Relaxed structures: Pd6CuBi

In Pd6CuBi, one Bi atom in 4 was replaced by Sb or Pb. All runs used one cell of 32 atoms, in which the atoms and the lattice relaxed.

Pd6CuBi (P4/mmm), relaxed in r2SCAN:
{"group": "P4/mmm", "cell": {"a": 4.034, "c": 7.713}, "sites": [["Bi", "1d", 0.5, 0.5, 0.5], ["Cu", "1c", 0.5, 0.5, 0], ["Pd", "1a", 0, 0, 0], ["Pd", "1b", 0, 0, 0.5], ["Pd", "4i", 0, 0.5, 0.2333]]}

Pd6CuBi (P4/mmm), relaxed in PBEsol:
{"group": "P4/mmm", "cell": {"a": 3.982, "c": 7.729}, "sites": [["Bi", "1d", 0.5, 0.5, 0.5], ["Cu", "1c", 0.5, 0.5, 0], ["Pd", "1a", 0, 0, 0], ["Pd", "1b", 0, 0, 0.5], ["Pd", "4i", 0, 0.5, 0.2332]]}

Pd6CuBi (P4/mmm), relaxed in r2SCAN+SOC:
{"group": "P4/mmm", "cell": {"a": 4.023, "c": 7.752}, "sites": [["Bi", "1d", 0.5, 0.5, 0.5], ["Cu", "1c", 0.5, 0.5, 0], ["Pd", "1a", 0, 0, 0], ["Pd", "1b", 0, 0, 0.5], ["Pd", "4i", 0, 0.5, 0.2327]]}

Sb substituting for Bi in Pd6CuBi (P4/mmm), 1 in 4, relaxed in r2SCAN:
{"group": "I4/mmm", "cell": {"a": 8.057, "c": 15.341}, "sites": [["Bi", "2a", 0, 0, 0], ["Bi", "4c", 0, 0.5, 0], ["Cu", "4d", 0, 0.5, 0.25], ["Cu", "4e", 0, 0, 0.2485], ["Pd", "8f", 0.25, 0.25, 0.25], ["Pd", "8h", 0.2454, 0.2454, 0.5], ["Pd", "16n", 0, 0.2461, 0.3678], ["Pd", "16n", 0, 0.2512, 0.1324], ["Sb", "2b", 0, 0, 0.5]]}

Sb substituting for Bi in Pd6CuBi (P4/mmm), 1 in 4, relaxed in PBEsol:
{"group": "I4/mmm", "cell": {"a": 7.948, "c": 15.397}, "sites": [["Bi", "2a", 0, 0, 0], ["Bi", "4c", 0, 0.5, 0], ["Cu", "4d", 0, 0.5, 0.25], ["Cu", "4e", 0, 0, 0.2487], ["Pd", "8f", 0.25, 0.25, 0.25], ["Pd", "8h", 0.2454, 0.2454, 0.5], ["Pd", "16n", 0, 0.2466, 0.3676], ["Pd", "16n", 0, 0.251, 0.1325], ["Sb", "2b", 0, 0, 0.5]]}

Sb substituting for Bi in Pd6CuBi (P4/mmm), 1 in 4, relaxed in r2SCAN+SOC:
{"group": "I4/mmm", "cell": {"a": 8.042, "c": 15.396}, "sites": [["Bi", "2a", 0, 0, 0], ["Bi", "4c", 0, 0.5, 0], ["Cu", "4d", 0, 0.5, 0.25], ["Cu", "4e", 0, 0, 0.2485], ["Pd", "8f", 0.25, 0.25, 0.25], ["Pd", "8h", 0.2447, 0.2447, 0.5], ["Pd", "16n", 0, 0.2462, 0.3674], ["Pd", "16n", 0, 0.2512, 0.1326], ["Sb", "2b", 0, 0, 0.5]]}

Pb substituting for Bi in Pd6CuBi (P4/mmm), 1 in 4, relaxed in r2SCAN:
{"group": "I4/mmm", "cell": {"a": 8.074, "c": 15.36}, "sites": [["Bi", "2a", 0, 0, 0], ["Bi", "4c", 0, 0.5, 0], ["Cu", "4d", 0, 0.5, 0.25], ["Cu", "4e", 0, 0, 0.2502], ["Pb", "2b", 0, 0, 0.5], ["Pd", "8f", 0.25, 0.25, 0.25], ["Pd", "8h", 0.2493, 0.2493, 0.5], ["Pd", "16n", 0, 0.2494, 0.367], ["Pd", "16n", 0, 0.2502, 0.1333]]}

Pb substituting for Bi in Pd6CuBi (P4/mmm), 1 in 4, relaxed in PBEsol:
{"group": "I4/mmm", "cell": {"a": 7.968, "c": 15.401}, "sites": [["Bi", "2a", 0, 0, 0], ["Bi", "4c", 0, 0.5, 0], ["Cu", "4d", 0, 0.5, 0.25], ["Cu", "4e", 0, 0, 0.2501], ["Pb", "2b", 0, 0, 0.5], ["Pd", "8f", 0.25, 0.25, 0.25], ["Pd", "8h", 0.2493, 0.2493, 0.5], ["Pd", "16n", 0, 0.2494, 0.367], ["Pd", "16n", 0, 0.2502, 0.1334]]}

Pb substituting for Bi in Pd6CuBi (P4/mmm), 1 in 4, relaxed in r2SCAN+SOC:
{"group": "I4/mmm", "cell": {"a": 8.061, "c": 15.402}, "sites": [["Bi", "2a", 0, 0, 0], ["Bi", "4c", 0, 0.5, 0], ["Cu", "4d", 0, 0.5, 0.25], ["Cu", "4e", 0, 0, 0.2501], ["Pb", "2b", 0, 0, 0.5], ["Pd", "8f", 0.25, 0.25, 0.25], ["Pd", "8h", 0.2489, 0.2489, 0.5], ["Pd", "16n", 0, 0.2492, 0.3668], ["Pd", "16n", 0, 0.2503, 0.1335]]}
